Relaxed structures: U2Ru2Sn

In U2Ru2Sn, one Sn atom in 6 was replaced by Zn, Pb or Bi. All runs used one cell of 30 atoms, in which the atoms and the lattice relaxed.

U2Ru2Sn (P4/mbm), relaxed in r2SCAN:
{"group": "P4/mbm", "cell": {"a": 7.527, "c": 3.466}, "sites": [["Ru", "4g", 0.1369, 0.6369, 0], ["Sn", "2a", 0, 0, 0], ["U", "4h", 0.1682, 0.3318, 0.5]]}

U2Ru2Sn (P4/mbm), relaxed in PBEsol:
{"group": "P4/mbm", "cell": {"a": 7.462, "c": 3.441}, "sites": [["Ru", "4g", 0.137, 0.637, 0], ["Sn", "2a", 0, 0, 0], ["U", "4h", 0.166, 0.334, 0.5]]}

Zn substituting for Sn in U2Ru2Sn (P4/mbm), 1 in 6, relaxed in r2SCAN:
{"group": "P4/m", "cell": {"a": 7.494, "c": 10.4}, "sites": [["Ru", "4j", 0.1344, 0.6429, 0], ["Ru", "8l", 0.1364, 0.6373, 0.3329], ["Sn", "1c", 0.5, 0.5, 0], ["Sn", "2g", 0, 0, 0.3296], ["Sn", "2h", 0.5, 0.5, 0.3307], ["U", "4k", 0.168, 0.3309, 0.5], ["U", "8l", 0.1654, 0.3267, 0.1649], ["Zn", "1a", 0, 0, 0]]}

Zn substituting for Sn in U2Ru2Sn (P4/mbm), 1 in 6, relaxed in PBEsol:
{"group": "P4/m", "cell": {"a": 7.42, "c": 10.351}, "sites": [["Ru", "4j", 0.1348, 0.6431, 0], ["Ru", "8l", 0.137, 0.6374, 0.3328], ["Sn", "1c", 0.5, 0.5, 0], ["Sn", "2g", 0, 0, 0.3296], ["Sn", "2h", 0.5, 0.5, 0.3307], ["U", "4k", 0.1657, 0.3332, 0.5], ["U", "8l", 0.1627, 0.33, 0.1651], ["Zn", "1a", 0, 0, 0]]}

Pb substituting for Sn in U2Ru2Sn (P4/mbm), 1 in 6, relaxed in r2SCAN:
{"group": "P4/m", "cell": {"a": 7.547, "c": 10.38}, "sites": [["Pb", "1a", 0, 0, 0], ["Ru", "4j", 0.1397, 0.6317, 0], ["Ru", "8l", 0.1374, 0.6368, 0.3333], ["Sn", "1c", 0.5, 0.5, 0], ["Sn", "2g", 0, 0, 0.3331], ["Sn", "2h", 0.5, 0.5, 0.3349], ["U", "4k", 0.1677, 0.332, 0.5], ["U", "8l", 0.1699, 0.3345, 0.1671]]}

Pb substituting for Sn in U2Ru2Sn (P4/mbm), 1 in 6, relaxed in PBEsol:
{"group": "P4/m", "cell": {"a": 7.48, "c": 10.31}, "sites": [["Pb", "1a", 0, 0, 0], ["Ru", "4j", 0.1392, 0.6325, 0], ["Ru", "8l", 0.1374, 0.6369, 0.3333], ["Sn", "1c", 0.5, 0.5, 0], ["Sn", "2g", 0, 0, 0.3333], ["Sn", "2h", 0.5, 0.5, 0.3348], ["U", "4k", 0.1657, 0.3342, 0.5], ["U", "8l", 0.1675, 0.3364, 0.1671]]}

Bi substituting for Sn in U2Ru2Sn (P4/mbm), 1 in 6, relaxed in r2SCAN:
{"group": "P4/m", "cell": {"a": 7.551, "c": 10.383}, "sites": [["Bi", "1a", 0, 0, 0], ["Ru", "4j", 0.1396, 0.6302, 0], ["Ru", "8l", 0.1377, 0.6368, 0.3329], ["Sn", "1c", 0.5, 0.5, 0], ["Sn", "2g", 0, 0, 0.3382], ["Sn", "2h", 0.5, 0.5, 0.3339], ["U", "4k", 0.1684, 0.3341, 0.5], ["U", "8l", 0.1697, 0.3344, 0.1673]]}

Bi substituting for Sn in U2Ru2Sn (P4/mbm), 1 in 6, relaxed in PBEsol:
{"group": "P4/m", "cell": {"a": 7.487, "c": 10.303}, "sites": [["Bi", "1a", 0, 0, 0], ["Ru", "4j", 0.1391, 0.6311, 0], ["Ru", "8l", 0.1375, 0.6369, 0.333], ["Sn", "1c", 0.5, 0.5, 0], ["Sn", "2g", 0, 0, 0.3378], ["Sn", "2h", 0.5, 0.5, 0.3339], ["U", "4k", 0.1664, 0.3359, 0.5], ["U", "8l", 0.1676, 0.3359, 0.1674]]}
